Relaxed structures: SnGe3SSe3

In SnGe3SSe3, one Ge atom in 12 (next to 1 S and 2 Se) was replaced by Ga or Bi. All runs used one cell of 32 atoms, in which the atoms and the lattice relaxed.

SnGe3SSe3 (Pm), relaxed in r2SCAN+rVV10:
{"group": "Pm", "cell": {"a": 4.557, "b": 3.832, "c": 10.938, "beta": 90.31}, "sites": [["Ge", "1a", 0.1473, 0, 0.124], ["Ge", "1a", 0.3752, 0, 0.6213], ["Ge", "1b", 0.6171, 0.5, 0.3688], ["S", "1b", 0.4844, 0.5, 0.1532], ["Se", "1a", 0.4835, 0, 0.8517], ["Se", "1a", 0.9896, 0, 0.3471], ["Se", "1b", 0.0047, 0.5, 0.6424], ["Sn", "1b", 0.8981, 0.5, 0.8915]]}

Ga substituting for Ge (next to 1 S and 2 Se) in SnGe3SSe3 (Pm), 1 in 12, spin-polarized, relaxed in r2SCAN+rVV10:
32
Lattice="9.1342 0 -0.0056 4.5671 -7.664 -0.0028 -4.56 0 -10.9219" pbc="T T T"
Sn 0.48 -5.748 -9.74
Sn 5.05 -5.748 -9.749
Sn 0.481 -1.914 -9.737
Sn 5.048 -1.918 -9.74
Se 2.362 -7.662 -9.295
Se 2.362 -3.834 -9.295
Se 6.939 -3.831 -9.318
Se 2.372 -0.001 -9.315
Se 4.558 -5.748 -7.026
Se 9.106 -5.748 -7.026
Se -0.026 -1.908 -7.015
Se 4.541 -1.924 -7.017
Ge 2.857 -7.647 -6.77
Ge 2.857 -3.849 -6.77
Ge 7.422 -3.829 -6.797
Ge 2.855 -0.003 -6.794
Ge 6.325 -5.748 -4.043
Ge 1.758 -1.904 -4.047
Ge 6.325 -1.928 -4.05
Ga 10.742 -5.748 -3.915
Se 4.625 -7.658 -3.798
Se 4.625 -3.838 -3.798
Se 9.176 -3.797 -3.828
Se 4.609 -0.035 -3.825
S 6.932 -5.748 -1.687
S 11.552 -5.748 -1.673
S 2.355 -1.922 -1.683
S 6.923 -1.91 -1.686
Ge 3.916 -3.819 -1.354
Ge 8.458 -3.822 -1.373
Ge 3.891 -0.01 -1.37
Ge 8.483 -0.013 -1.357

Ga substituting for Ge (next to 1 S and 2 Se) in SnGe3SSe3 (Pm), 1 in 12, spin-polarized, relaxed in rVV10 (doubtful):
32
Lattice="9.0501 0 -0.0495 4.525 -7.902 -0.0248 -4.4656 0 -11.2224" pbc="T T T"
Sn 5.089 -5.926 -10.05
Sn 0.558 -5.926 -10.006
Sn 0.556 -1.977 -10.008
Sn 5.081 -1.974 -10.033
Se 2.478 -7.899 -9.594
Se 2.478 -3.954 -9.594
Se 7.009 -3.946 -9.619
Se 2.484 -0.005 -9.595
Se 4.652 -5.926 -7.226
Se 9.175 -5.926 -7.243
Se 0.124 -1.971 -7.193
Se 4.649 -1.98 -7.218
Ge 2.912 -7.89 -6.989
Ge 2.912 -3.963 -6.989
Ge 7.45 -3.946 -7.024
Ge 2.925 -0.005 -6.999
Ge 6.2 -5.926 -4.195
Ge 6.212 -2.003 -4.161
Ga 10.78 -5.926 -4.134
Ge 1.687 -1.948 -4.136
Se 4.44 -7.879 -3.982
Se 4.44 -3.974 -3.982
Se 9.028 -3.92 -4.044
Se 4.503 -0.031 -4.019
S 6.788 -5.926 -1.77
S 11.333 -5.926 -1.682
S 2.238 -1.963 -1.706
S 6.763 -1.988 -1.731
Ge 12.876 -7.899 -1.479
Ge 8.367 -3.946 -1.52
Ge 3.842 -0.005 -1.495
Ge 3.825 -3.954 -1.43

Bi substituting for Ge (next to 1 S and 2 Se) in SnGe3SSe3 (Pm), 1 in 12, relaxed in r2SCAN+rVV10:
32
Lattice="9.1835 0 -0.0565 4.5917 -7.6223 -0.0282 -4.5212 0 -10.9784" pbc="T T T"
Sn 5.176 -5.717 -9.87
Sn 0.54 -5.717 -9.826
Sn 0.544 -1.896 -9.81
Sn 5.136 -1.915 -9.838
Se 2.462 -7.621 -9.404
Se 2.462 -3.813 -9.404
Se 7.076 -3.808 -9.4
Se 2.485 -0.003 -9.372
Se 4.695 -5.717 -7.125
Se 9.214 -5.717 -7.098
Se 0.073 -1.899 -7.06
Se 4.664 -1.912 -7.089
Ge 3.002 -7.62 -6.914
Ge 3.002 -3.813 -6.914
Ge 7.517 -3.784 -6.868
Ge 2.926 -0.027 -6.84
Bi 1.783 -5.717 -4.394
Ge 6.344 -1.929 -4.073
Ge 6.383 -5.717 -4.049
Ge 1.752 -1.882 -4.045
Se 9.12 -3.711 -3.885
Se 4.528 -0.1 -3.857
Se 4.642 -7.593 -3.816
Se 4.642 -3.841 -3.816
S 6.929 -5.717 -1.678
S 11.565 -5.717 -1.746
S 2.325 -1.925 -1.672
S 6.917 -1.886 -1.7
Ge 13.087 -7.612 -1.41
Ge 3.904 -3.822 -1.354
Ge 8.473 -3.797 -1.382
Ge 3.881 -0.014 -1.354

Bi substituting for Ge (next to 1 S and 2 Se) in SnGe3SSe3 (Pm), 1 in 12, relaxed in rVV10:
32
Lattice="9.1791 0 -0.0701 4.5895 -7.877 -0.0351 -4.5044 0 -11.2531" pbc="T T T"
Sn 0.584 -5.908 -10.073
Sn 5.192 -5.908 -10.097
Sn 5.171 -1.973 -10.08
Sn 0.581 -1.965 -10.045
Se 2.537 -7.875 -9.659
Se 2.537 -3.94 -9.659
Se 7.139 -3.936 -9.666
Se 2.549 -0.002 -9.631
Se 4.766 -5.908 -7.278
Se 9.282 -5.908 -7.285
Se 4.746 -1.97 -7.259
Se 0.156 -1.968 -7.224
Ge 3.032 -3.931 -7.087
Ge 7.547 -3.914 -7.07
Ge -1.558 -0.008 -7.052
Ge 2.957 -0.024 -7.035
Bi 1.76 -5.908 -4.446
Ge 6.353 -5.908 -4.161
Ge 6.327 -1.999 -4.178
Ge 1.737 -1.939 -4.143
Se 4.569 -7.85 -3.955
Se 4.569 -3.965 -3.955
Se 9.06 -3.842 -4.026
Se 4.47 -0.096 -3.991
S 11.501 -5.908 -1.778
S 6.872 -5.908 -1.724
S 2.269 -1.979 -1.708
S 6.859 -1.96 -1.743
Ge 13.062 -7.874 -1.486
Ge 3.883 -3.941 -1.416
Ge 8.448 -3.929 -1.446
Ge 3.858 -0.009 -1.411
